Relaxed structures: H2MnSeO5

In H2MnSeO5, one Mn atom in 4 was replaced by Fe, Cu or Bi. All runs used one cell of 36 atoms, in which the atoms and the lattice relaxed.

H2MnSeO5 (C2/c), spin-polarized, not the ground state, relaxed in r2SCAN:
{"group": "C2/c", "cell": {"a": 7.094, "b": 8.258, "c": 7.863, "beta": 116.01}, "sites": [["H", "8f", 0.0833, 0.0412, 0.2072], ["Mn", "4d", 0.25, 0.25, 0.5], ["O", "4e", 0, 0.1117, 0.25], ["O", "8f", 0.0139, 0.3023, 0.5837], ["O", "8f", 0.2111, 0.4684, 0.342], ["Se", "4e", 0, 0.4145, 0.75]]}

H2MnSeO5 (C2/c), spin-polarized, not the ground state, relaxed in PBEsol:
{"group": "C2/c", "cell": {"a": 6.957, "b": 8.335, "c": 7.841, "beta": 115.57}, "sites": [["H", "8f", 0.0887, 0.0438, 0.208], ["Mn", "4d", 0.25, 0.25, 0.5], ["O", "4e", 0, 0.115, 0.25], ["O", "8f", 0.0135, 0.3081, 0.5807], ["O", "8f", 0.2169, 0.4633, 0.3406], ["Se", "4e", 0, 0.4194, 0.75]]}

H2MnSeO5 (C2/c), spin-polarized, not the ground state, relaxed in HSE06:
{"group": "C2/c", "cell": {"a": 7.09, "b": 8.359, "c": 7.948, "beta": 115.03}, "sites": [["H", "8f", 0.0844, 0.0434, 0.209], ["Mn", "4d", 0.25, 0.25, 0.5], ["O", "4e", 0, 0.1128, 0.25], ["O", "8f", 0.0181, 0.3081, 0.589], ["O", "8f", 0.2086, 0.4672, 0.3406], ["Se", "4e", 0, 0.4189, 0.75]]}

Fe substituting for Mn in H2MnSeO5 (C2/c), 1 in 4, spin-polarized, not the ground state, relaxed in r2SCAN:
{"group": "P-1", "cell": {"a": 7.112, "b": 8.124, "c": 8.128, "alpha": 60.43, "beta": 88.89, "gamma": 89.42}, "sites": [["Fe", "1b", 0, 0, 0.5], ["H", "2i", 0.0186, 0.9387, 0.8522], ["H", "2i", 0.227, 0.8965, 0.8062], ["H", "2i", 0.2754, 0.6112, 0.6827], ["H", "2i", 0.4833, 0.5642, 0.6423], ["Mn", "1e", 0.5, 0.5, 0], ["Mn", "2i", 0.2519, 0.2491, 0.7514], ["O", "2i", 0.023, 0.6528, 0.2553], ["O", "2i", 0.0405, 0.7118, 0.6321], ["O", "2i", 0.1227, 0.9884, 0.7582], ["O", "2i", 0.2116, 0.1038, 0.0505], ["O", "2i", 0.2197, 0.4818, 0.0933], ["O", "2i", 0.277, 0.0167, 0.4106], ["O", "2i", 0.2876, 0.3923, 0.4512], ["O", "2i", 0.3768, 0.5166, 0.7338], ["O", "2i", 0.4589, 0.7987, 0.8628], ["O", "2i", 0.47, 0.8374, 0.2524], ["Se", "2i", 0.1233, 0.4564, 0.2893], ["Se", "2i", 0.3741, 0.0372, 0.2156]]}

Fe substituting for Mn in H2MnSeO5 (C2/c), 1 in 4, spin-polarized, not the ground state, relaxed in PBEsol:
{"group": "P-1", "cell": {"a": 6.956, "b": 8.149, "c": 8.167, "alpha": 60.97, "beta": 89.01, "gamma": 89.36}, "sites": [["Fe", "1b", 0, 0, 0.5], ["H", "2i", 0.0151, 0.9392, 0.8494], ["H", "2i", 0.2342, 0.8995, 0.8019], ["H", "2i", 0.2681, 0.6067, 0.6868], ["H", "2i", 0.4867, 0.5616, 0.6462], ["Mn", "1e", 0.5, 0.5, 0], ["Mn", "2i", 0.2519, 0.2488, 0.7519], ["O", "2i", 0.0229, 0.6473, 0.2688], ["O", "2i", 0.0463, 0.7152, 0.6274], ["O", "2i", 0.1232, 0.9907, 0.7538], ["O", "2i", 0.202, 0.1136, 0.0438], ["O", "2i", 0.2212, 0.478, 0.0983], ["O", "2i", 0.2716, 0.0207, 0.4082], ["O", "2i", 0.2969, 0.3836, 0.4572], ["O", "2i", 0.3753, 0.5121, 0.7383], ["O", "2i", 0.4542, 0.7939, 0.8648], ["O", "2i", 0.4711, 0.8441, 0.2394], ["Se", "2i", 0.1248, 0.4516, 0.2961], ["Se", "2i", 0.3717, 0.0428, 0.2099]]}

Fe substituting for Mn in H2MnSeO5 (C2/c), 1 in 4, spin-polarized, not the ground state, relaxed in HSE06:
{"group": "P-1", "cell": {"a": 7.106, "b": 8.262, "c": 8.28, "alpha": 60.13, "beta": 88.54, "gamma": 88.81}, "sites": [["Fe", "1b", 0, 0, 0.5], ["H", "2i", 0.0197, 0.9391, 0.8486], ["H", "2i", 0.2289, 0.8992, 0.8047], ["H", "2i", 0.2735, 0.6079, 0.685], ["H", "2i", 0.482, 0.5632, 0.6459], ["Mn", "1e", 0.5, 0.5, 0], ["Mn", "2i", 0.2513, 0.2493, 0.7514], ["O", "2i", 0.0228, 0.6434, 0.2633], ["O", "2i", 0.0366, 0.7117, 0.6326], ["O", "2i", 0.1239, 0.9892, 0.757], ["O", "2i", 0.2115, 0.1091, 0.0495], ["O", "2i", 0.2218, 0.4825, 0.1014], ["O", "2i", 0.2767, 0.0145, 0.4023], ["O", "2i", 0.2882, 0.3878, 0.4524], ["O", "2i", 0.3757, 0.5152, 0.7354], ["O", "2i", 0.462, 0.7982, 0.8624], ["O", "2i", 0.4713, 0.8477, 0.2425], ["Se", "2i", 0.1246, 0.4522, 0.2945], ["Se", "2i", 0.3736, 0.0416, 0.21]]}

Cu substituting for Mn in H2MnSeO5 (C2/c), 1 in 4, spin-polarized, not the ground state, relaxed in r2SCAN:
{"group": "P-1", "cell": {"a": 7.138, "b": 8.086, "c": 8.114, "alpha": 119.01, "beta": 91.57, "gamma": 91.31}, "sites": [["Cu", "1g", 0, 0.5, 0.5], ["H", "2i", 0.0235, 0.2009, 0.1402], ["H", "2i", 0.2316, 0.2895, 0.1835], ["H", "2i", 0.2794, 0.7031, 0.3172], ["H", "2i", 0.4881, 0.7899, 0.3557], ["Mn", "1e", 0.5, 0.5, 0], ["Mn", "2i", 0.2563, 0.0001, 0.2491], ["O", "2i", 0.0171, 0.095, 0.7408], ["O", "2i", 0.0432, 0.6537, 0.3751], ["O", "2i", 0.1325, 0.2379, 0.2291], ["O", "2i", 0.2124, 0.8446, 0.9486], ["O", "2i", 0.22, 0.4247, 0.9035], ["O", "2i", 0.2641, 0.5673, 0.5915], ["O", "2i", 0.2845, 0.1617, 0.5494], ["O", "2i", 0.3786, 0.7484, 0.2654], ["O", "2i", 0.4611, 0.9036, 0.7351], ["O", "2i", 0.4654, 0.339, 0.1392], ["Se", "2i", 0.1213, 0.2569, 0.706], ["Se", "2i", 0.3658, 0.7457, 0.7825]]}

Cu substituting for Mn in H2MnSeO5 (C2/c), 1 in 4, spin-polarized, not the ground state, relaxed in PBEsol:
{"group": "P-1", "cell": {"a": 6.994, "b": 8.126, "c": 8.184, "alpha": 119.35, "beta": 90.45, "gamma": 92.0}, "sites": [["Cu", "1g", 0, 0.5, 0.5], ["H", "2i", 0.0186, 0.2032, 0.1423], ["H", "2i", 0.2375, 0.2884, 0.1811], ["H", "2i", 0.2646, 0.7038, 0.3104], ["H", "2i", 0.4832, 0.7915, 0.3539], ["Mn", "1e", 0.5, 0.5, 0], ["Mn", "2i", 0.25, 0.0015, 0.247], ["O", "2i", 0.0223, 0.0808, 0.7317], ["O", "2i", 0.0427, 0.6523, 0.3667], ["O", "2i", 0.134, 0.2354, 0.2276], ["O", "2i", 0.2045, 0.8353, 0.9559], ["O", "2i", 0.2308, 0.4162, 0.9008], ["O", "2i", 0.2703, 0.5764, 0.5919], ["O", "2i", 0.2941, 0.1588, 0.5403], ["O", "2i", 0.3731, 0.7492, 0.2603], ["O", "2i", 0.4616, 0.3471, 0.1334], ["O", "2i", 0.4749, 0.9177, 0.7664], ["Se", "2i", 0.1253, 0.2508, 0.7014], ["Se", "2i", 0.3692, 0.7447, 0.7905]]}

Bi substituting for Mn in H2MnSeO5 (C2/c), 1 in 4, spin-polarized, not the ground state, relaxed in r2SCAN:
{"group": "P-1", "cell": {"a": 7.302, "b": 8.193, "c": 8.44, "alpha": 62.44, "beta": 86.54, "gamma": 87.65}, "sites": [["Bi", "1g", 0, 0.5, 0.5], ["H", "2i", 0.0219, 0.0984, 0.8315], ["H", "2i", 0.228, 0.1014, 0.7606], ["H", "2i", 0.2535, 0.2939, 0.2955], ["H", "2i", 0.455, 0.3517, 0.2166], ["Mn", "1f", 0.5, 0, 0.5], ["Mn", "2i", 0.2488, 0.2344, 0.0071], ["O", "2i", 0.0183, 0.3259, 0.3411], ["O", "2i", 0.0326, 0.7199, 0.9452], ["O", "2i", 0.1445, 0.1438, 0.8284], ["O", "2i", 0.2119, 0.9465, 0.2026], ["O", "2i", 0.2476, 0.8968, 0.6443], ["O", "2i", 0.2905, 0.5315, 0.8445], ["O", "2i", 0.299, 0.5837, 0.3795], ["O", "2i", 0.3663, 0.2531, 0.2534], ["O", "2i", 0.4714, 0.1616, 0.6345], ["O", "2i", 0.4799, 0.796, 0.0705], ["Se", "2i", 0.1408, 0.7049, 0.776], ["Se", "2i", 0.3806, 0.7919, 0.2522]]}

Bi substituting for Mn in H2MnSeO5 (C2/c), 1 in 4, spin-polarized, not the ground state, relaxed in HSE06:
{"group": "P-1", "cell": {"a": 7.238, "b": 8.387, "c": 8.833, "alpha": 118.04, "beta": 93.94, "gamma": 90.63}, "sites": [["Bi", "1b", 0, 0, 0.5], ["H", "2i", 0.0109, 0.0492, 0.1622], ["H", "2i", 0.2221, 0.1051, 0.2269], ["H", "2i", 0.2646, 0.4099, 0.7179], ["H", "2i", 0.4727, 0.4437, 0.7926], ["Mn", "1h", 0.5, 0.5, 0.5], ["Mn", "2i", 0.2482, 0.7517, 0.9878], ["O", "2i", 0.0293, 0.3154, 0.6927], ["O", "2i", 0.0329, 0.3469, 0.0897], ["O", "2i", 0.1331, 0.0031, 0.1655], ["O", "2i", 0.222, 0.8584, 0.8056], ["O", "2i", 0.2395, 0.5198, 0.3915], ["O", "2i", 0.2865, 0.6106, 0.1448], ["O", "2i", 0.3064, 0.9909, 0.5957], ["O", "2i", 0.3727, 0.4939, 0.7506], ["O", "2i", 0.454, 0.2128, 0.3367], ["O", "2i", 0.4863, 0.1234, 0.9067], ["Se", "2i", 0.1348, 0.5382, 0.2317], ["Se", "2i", 0.391, 0.9408, 0.7444]]}
